Relaxed structures: Zr2WTi2C5

In Zr2WTi2C5, one C atom in 20 (next to 3 Ti and 3 W) was replaced by B or P. All runs used one cell of 40 atoms, in which the atoms and the lattice relaxed.

Zr2WTi2C5 (R3m), relaxed in SOGGA (VASP):
{"group": "R3m", "cell": {"a": 3.143, "c": 38.501}, "sites": [["C", "3a", 0, 0, 0.2018], ["C", "3a", 0, 0, 0.4001], ["C", "3a", 0, 0, 0.5983], ["C", "3a", 0, 0, 0.8057], ["C", "3a", 0, 0, 0.9946], ["Ti", "3a", 0, 0, 0.2964], ["Ti", "3a", 0, 0, 0.9002], ["W", "3a", 0, 0, 0.5038], ["Zr", "3a", 0, 0, 0.1021], ["Zr", "3a", 0, 0, 0.697]]}

Zr2WTi2C5 (R3m), relaxed in r2SCAN+D3(BJ) (our DFT code):
{"group": "R3m", "cell": {"a": 3.161, "c": 38.723}, "sites": [["C", "3a", 0, 0, 0.2016], ["C", "3a", 0, 0, 0.4003], ["C", "3a", 0, 0, 0.5982], ["C", "3a", 0, 0, 0.8057], ["C", "3a", 0, 0, 0.9948], ["Ti", "3a", 0, 0, 0.2965], ["Ti", "3a", 0, 0, 0.9002], ["W", "3a", 0, 0, 0.5037], ["Zr", "3a", 0, 0, 0.102], ["Zr", "3a", 0, 0, 0.697]]}

Zr2WTi2C5 (R3m), relaxed in HSE06 (our DFT code):
{"group": "R3m", "cell": {"a": 3.156, "c": 38.684}, "sites": [["C", "3a", 0, 0, 0.2017], ["C", "3a", 0, 0, 0.4003], ["C", "3a", 0, 0, 0.5982], ["C", "3a", 0, 0, 0.8056], ["C", "3a", 0, 0, 0.9948], ["Ti", "3a", 0, 0, 0.2965], ["Ti", "3a", 0, 0, 0.9001], ["W", "3a", 0, 0, 0.5035], ["Zr", "3a", 0, 0, 0.1021], ["Zr", "3a", 0, 0, 0.6971]]}

B substituting for C (next to 3 Ti and 3 W) in Zr2WTi2C5 (R3m), 1 in 20, relaxed in r2SCAN (our DFT code):
{"group": "R3m", "cell": {"a": 6.36, "c": 38.852}, "sites": [["B", "3a", 0, 0, 0.2018], ["C", "3a", 0, 0, 0.4002], ["C", "3a", 0, 0, 0.5984], ["C", "3a", 0, 0, 0.8054], ["C", "3a", 0, 0, 0.995], ["C", "9b", 0.0001, 0.5, 0.995], ["C", "9b", 0.0001, 0.5001, 0.2015], ["C", "9b", 0.0013, 0.5006, 0.5985], ["C", "9b", 0.1667, 0.3335, 0.7336], ["C", "9b", 0.1671, 0.3342, 0.1389], ["Ti", "3a", 0, 0, 0.2961], ["Ti", "3a", 0, 0, 0.9003], ["Ti", "9b", 0.1675, 0.335, 0.6299], ["Ti", "9b", 0.1701, 0.3403, 0.2338], ["W", "3a", 0, 0, 0.5034], ["W", "9b", 0.0011, 0.5005, 0.5036], ["Zr", "3a", 0, 0, 0.1021], ["Zr", "3a", 0, 0, 0.6969], ["Zr", "9b", 0.0004, 0.5002, 0.1018], ["Zr", "9b", 0.1667, 0.3335, 0.0303]]}

B substituting for C (next to 3 Ti and 3 W) in Zr2WTi2C5 (R3m), 1 in 20, relaxed in PBEsol (our DFT code):
{"group": "R3m", "cell": {"a": 6.311, "c": 38.569}, "sites": [["B", "3a", 0, 0, 0.7979], ["C", "3a", 0, 0, 0.0053], ["C", "3a", 0, 0, 0.1947], ["C", "3a", 0, 0, 0.4016], ["C", "3a", 0, 0, 0.5999], ["C", "9b", 0.0002, 0.5001, 0.5998], ["C", "9b", 0.0008, 0.5004, 0.1945], ["C", "9b", 0.1667, 0.3334, 0.3386], ["C", "9b", 0.1667, 0.3334, 0.1316], ["C", "9b", 0.1672, 0.3343, 0.7349], ["Ti", "3a", 0, 0, 0.0996], ["Ti", "3a", 0, 0, 0.7039], ["Ti", "9b", 0.0019, 0.5009, 0.7034], ["Ti", "9b", 0.0076, 0.5038, 0.0994], ["W", "3a", 0, 0, 0.4964], ["W", "9b", 0.1678, 0.3357, 0.8297], ["Zr", "3a", 0, 0, 0.3032], ["Zr", "3a", 0, 0, 0.898], ["Zr", "9b", 0.0002, 0.5001, 0.3031], ["Zr", "9b", 0.1669, 0.3337, 0.2315]]}

B substituting for C (next to 3 Ti and 3 W) in Zr2WTi2C5 (R3m), 1 in 20, relaxed in SOGGA (VASP):
{"group": "R3m", "cell": {"a": 6.3, "c": 38.498}, "sites": [["B", "3a", 0, 0, 0.7978], ["C", "3a", 0, 0, 0.0053], ["C", "3a", 0, 0, 0.1948], ["C", "3a", 0, 0, 0.4015], ["C", "3a", 0, 0, 0.6], ["C", "9b", 0.0002, 0.5001, 0.5999], ["C", "9b", 0.0007, 0.5004, 0.1945], ["C", "9b", 0.1667, 0.3334, 0.3387], ["C", "9b", 0.1667, 0.3334, 0.1315], ["C", "9b", 0.1671, 0.3343, 0.7349], ["Ti", "3a", 0, 0, 0.0997], ["Ti", "3a", 0, 0, 0.7039], ["Ti", "9b", 0.0018, 0.5009, 0.7034], ["Ti", "9b", 0.0076, 0.5038, 0.0994], ["W", "3a", 0, 0, 0.4964], ["W", "9b", 0.1679, 0.3359, 0.8297], ["Zr", "3a", 0, 0, 0.3032], ["Zr", "3a", 0, 0, 0.8979], ["Zr", "9b", 0.0002, 0.5001, 0.3031], ["Zr", "9b", 0.1669, 0.3338, 0.2315]]}

B substituting for C (next to 3 Ti and 3 W) in Zr2WTi2C5 (R3m), 1 in 20, relaxed in HSE06 (our DFT code):
{"group": "R3m", "cell": {"a": 6.326, "c": 38.66}, "sites": [["B", "3a", 0, 0, 0.798], ["C", "3a", 0, 0, 0.0051], ["C", "3a", 0, 0, 0.1947], ["C", "3a", 0, 0, 0.4016], ["C", "3a", 0, 0, 0.5999], ["C", "9b", 0.0002, 0.5001, 0.5998], ["C", "9b", 0.0009, 0.5004, 0.1945], ["C", "9b", 0.1667, 0.3334, 0.3384], ["C", "9b", 0.1668, 0.3335, 0.1316], ["C", "9b", 0.1673, 0.3347, 0.7348], ["Ti", "3a", 0, 0, 0.0998], ["Ti", "3a", 0, 0, 0.7039], ["Ti", "9b", 0.0018, 0.5009, 0.7034], ["Ti", "9b", 0.0071, 0.5035, 0.0996], ["W", "3a", 0, 0, 0.4967], ["W", "9b", 0.1676, 0.3353, 0.8299], ["Zr", "3a", 0, 0, 0.3031], ["Zr", "3a", 0, 0, 0.8978], ["Zr", "9b", 0.0001, 0.5001, 0.303], ["Zr", "9b", 0.1669, 0.3337, 0.2314]]}

P substituting for C (next to 3 Ti and 3 W) in Zr2WTi2C5 (R3m), 1 in 20, relaxed in r2SCAN (our DFT code):
{"group": "R3m", "cell": {"a": 6.416, "c": 39.048}, "sites": [["C", "3a", 0, 0, 0.3994], ["C", "3a", 0, 0, 0.5992], ["C", "3a", 0, 0, 0.7995], ["C", "3a", 0, 0, 0.9953], ["C", "9b", 0.0006, 0.5003, 0.5989], ["C", "9b", 0.1669, 0.3337, 0.3286], ["C", "9b", 0.1671, 0.3342, 0.5356], ["C", "9b", 0.1679, 0.3358, 0.7334], ["C", "9b", 0.1704, 0.3408, 0.1392], ["P", "3a", 0, 0, 0.198], ["Ti", "3a", 0, 0, 0.2967], ["Ti", "3a", 0, 0, 0.9023], ["Ti", "9b", 0.1679, 0.3358, 0.631], ["Ti", "9b", 0.175, 0.35, 0.235], ["W", "3a", 0, 0, 0.5008], ["W", "9b", 0.0506, 0.5253, 0.5027], ["Zr", "3a", 0, 0, 0.1037], ["Zr", "3a", 0, 0, 0.6969], ["Zr", "9b", 0.0002, 0.5001, 0.6974], ["Zr", "9b", 0.1671, 0.3343, 0.4342]]}

P substituting for C (next to 3 Ti and 3 W) in Zr2WTi2C5 (R3m), 1 in 20, relaxed in PBEsol (our DFT code):
{"group": "R3m", "cell": {"a": 6.365, "c": 38.735}, "sites": [["C", "3a", 0, 0, 0.3994], ["C", "3a", 0, 0, 0.5995], ["C", "3a", 0, 0, 0.7993], ["C", "3a", 0, 0, 0.995], ["C", "9b", 0.1667, 0.3334, 0.9322], ["C", "9b", 0.1668, 0.3335, 0.3284], ["C", "9b", 0.1669, 0.3337, 0.5358], ["C", "9b", 0.1678, 0.3356, 0.7333], ["C", "9b", 0.1687, 0.3374, 0.1394], ["P", "3a", 0, 0, 0.1985], ["Ti", "3a", 0, 0, 0.2967], ["Ti", "3a", 0, 0, 0.9017], ["Ti", "9b", 0.1681, 0.3362, 0.6309], ["Ti", "9b", 0.1751, 0.3501, 0.2352], ["W", "3a", 0, 0, 0.502], ["W", "9b", 0.0472, 0.5236, 0.5023], ["Zr", "3a", 0, 0, 0.1034], ["Zr", "3a", 0, 0, 0.6969], ["Zr", "9b", 0.0001, 0.5, 0.6973], ["Zr", "9b", 0.1668, 0.3336, 0.4343]]}

P substituting for C (next to 3 Ti and 3 W) in Zr2WTi2C5 (R3m), 1 in 20, relaxed in SOGGA (VASP):
{"group": "R3m", "cell": {"a": 6.353, "c": 38.66}, "sites": [["C", "3a", 0, 0, 0.005], ["C", "3a", 0, 0, 0.2007], ["C", "3a", 0, 0, 0.4004], ["C", "3a", 0, 0, 0.6006], ["C", "9b", 0.0001, 0.5001, 0.005], ["C", "9b", 0.0002, 0.5001, 0.7975], ["C", "9b", 0.0002, 0.5001, 0.4012], ["C", "9b", 0.0023, 0.5011, 0.6001], ["C", "9b", 0.0034, 0.5017, 0.1938], ["P", "3a", 0, 0, 0.8014], ["Ti", "3a", 0, 0, 0.0984], ["Ti", "3a", 0, 0, 0.7033], ["Ti", "9b", 0.0029, 0.5015, 0.7024], ["Ti", "9b", 0.0167, 0.5083, 0.098], ["W", "3a", 0, 0, 0.4978], ["W", "9b", 0.1899, 0.3799, 0.8311], ["Zr", "3a", 0, 0, 0.3031], ["Zr", "3a", 0, 0, 0.8967], ["Zr", "9b", 0.0001, 0.5001, 0.8989], ["Zr", "9b", 0.1667, 0.3334, 0.636]]}

P substituting for C (next to 3 Ti and 3 W) in Zr2WTi2C5 (R3m), 1 in 20, relaxed in r2SCAN+D3(BJ) (our DFT code):
{"group": "R3m", "cell": {"a": 6.391, "c": 38.901}, "sites": [["C", "3a", 0, 0, 0.0048], ["C", "3a", 0, 0, 0.2006], ["C", "3a", 0, 0, 0.4007], ["C", "3a", 0, 0, 0.6006], ["C", "9b", 0.0004, 0.5002, 0.0048], ["C", "9b", 0.0005, 0.5002, 0.7976], ["C", "9b", 0.0025, 0.5012, 0.6], ["C", "9b", 0.0067, 0.5033, 0.1941], ["C", "9b", 0.1669, 0.3338, 0.7344], ["P", "3a", 0, 0, 0.8018], ["Ti", "3a", 0, 0, 0.0978], ["Ti", "3a", 0, 0, 0.7033], ["Ti", "9b", 0.0025, 0.5013, 0.7024], ["Ti", "9b", 0.0166, 0.5083, 0.0983], ["W", "3a", 0, 0, 0.4989], ["W", "9b", 0.1915, 0.3831, 0.8307], ["Zr", "3a", 0, 0, 0.3031], ["Zr", "3a", 0, 0, 0.8963], ["Zr", "9b", 0.0007, 0.5004, 0.8991], ["Zr", "9b", 0.1667, 0.3335, 0.636]]}

P substituting for C (next to 3 Ti and 3 W) in Zr2WTi2C5 (R3m), 1 in 20, relaxed in HSE06 (our DFT code):
{"group": "R3m", "cell": {"a": 6.382, "c": 38.857}, "sites": [["C", "3a", 0, 0, 0.3994], ["C", "3a", 0, 0, 0.5992], ["C", "3a", 0, 0, 0.7993], ["C", "3a", 0, 0, 0.9952], ["C", "9b", 0.0006, 0.5003, 0.5989], ["C", "9b", 0.1669, 0.3338, 0.3285], ["C", "9b", 0.1671, 0.3341, 0.5358], ["C", "9b", 0.1679, 0.3358, 0.7334], ["C", "9b", 0.1699, 0.3399, 0.1393], ["P", "3a", 0, 0, 0.1979], ["Ti", "3a", 0, 0, 0.2968], ["Ti", "3a", 0, 0, 0.9022], ["Ti", "9b", 0.168, 0.336, 0.6311], ["Ti", "9b", 0.1749, 0.3498, 0.2349], ["W", "3a", 0, 0, 0.5011], ["W", "9b", 0.0504, 0.5252, 0.5025], ["Zr", "3a", 0, 0, 0.1037], ["Zr", "3a", 0, 0, 0.697], ["Zr", "9b", 0.0001, 0.5, 0.6974], ["Zr", "9b", 0.1671, 0.3342, 0.4343]]}
